Relaxed structures: In4TeSeS2

One point defect at a time was put into In4TeSeS2: Se vacancy (site 2 of 2); S-on-Te antisite (site 1 of 2). The perfect cell has 48 atoms. Its lattice was held, and the atoms relaxed.

In4TeSeS2 (P3m1), relaxed in PBE+D3(BJ) (VASP):
{"group": "P3m1", "cell": {"a": 4.034, "c": 32.945}, "sites": [["In", "1b", "1/3", "2/3", 0.0419], ["In", "1b", "1/3", "2/3", 0.4685], ["In", "1b", "1/3", "2/3", 0.553], ["In", "1b", "1/3", "2/3", 0.9569], ["In", "1c", "2/3", "1/3", 0.1926], ["In", "1c", "2/3", "1/3", 0.2772], ["In", "1c", "2/3", "1/3", 0.7125], ["In", "1c", "2/3", "1/3", 0.7976], ["S", "1a", 0, 0, 0.0749], ["S", "1b", "1/3", "2/3", 0.1595], ["S", "1b", "1/3", "2/3", 0.6792], ["S", "1b", "1/3", "2/3", 0.8308], ["Se", "1a", 0, 0, 0.5919], ["Se", "1a", 0, 0, 0.9179], ["Te", "1a", 0, 0, 0.4211], ["Te", "1b", "1/3", "2/3", 0.3244]]}

A neutral Se vacancy (site 2 of 2) in In4TeSeS2 (P3m1), 48-atom cell, relaxed in PBE+D3(BJ) (VASP):
{"group": "P31m", "cell": {"a": 6.987, "c": 32.945}, "sites": [["In", "3c", 0, 0.3326, 0.8087], ["In", "3c", 0, 0.3328, 0.7238], ["In", "3c", 0, 0.3344, 0.2844], ["In", "3c", 0, 0.3351, 0.199], ["In", "3c", 0, 0.6666, 0.5307], ["In", "3c", 0, 0.6666, 0.4461], ["In", "3c", 0, 0.6795, 0.962], ["In", "3c", 0, 0.7179, 0.0484], ["S", "1a", 0, 0, 0.9238], ["S", "2b", "1/3", "2/3", 0.9317], ["S", "3c", 0, 0.6655, 0.8418], ["S", "3c", 0, 0.6675, 0.3177], ["S", "3c", 0, 0.6699, 0.1656], ["Se", "1a", 0, 0, 0.407], ["Se", "2b", "1/3", "2/3", 0.0808], ["Se", "2b", "1/3", "2/3", 0.4069], ["Te", "1a", 0, 0, 0.5781], ["Te", "2b", "1/3", "2/3", 0.5781], ["Te", "3c", 0, 0.6663, 0.6765]]}

A neutral S-on-Te antisite (site 1 of 2) in In4TeSeS2 (P3m1), 48-atom cell, relaxed in PBE+D3(BJ) (VASP):
{"group": "P31m", "cell": {"a": 6.987, "c": 32.945}, "sites": [["In", "3c", 0, 0.3332, 0.2884], ["In", "3c", 0, 0.3333, 0.2032], ["In", "3c", 0, 0.3337, 0.8063], ["In", "3c", 0, 0.3352, 0.7216], ["In", "3c", 0, 0.6666, 0.043], ["In", "3c", 0, 0.6666, 0.958], ["In", "3c", 0, 0.6706, 0.4485], ["In", "3c", 0, 0.6815, 0.5331], ["S", "1a", 0, 0, 0.5696], ["S", "1a", 0, 0, 0.9249], ["S", "2b", "1/3", "2/3", 0.9249], ["S", "3c", 0, 0.6664, 0.3217], ["S", "3c", 0, 0.6666, 0.17], ["S", "3c", 0, 0.667, 0.8394], ["Se", "1a", 0, 0, 0.0821], ["Se", "1a", 0, 0, 0.4081], ["Se", "2b", "1/3", "2/3", 0.0821], ["Se", "2b", "1/3", "2/3", 0.4102], ["Te", "2b", "1/3", "2/3", 0.5792], ["Te", "3c", 0, 0.6688, 0.6744]]}
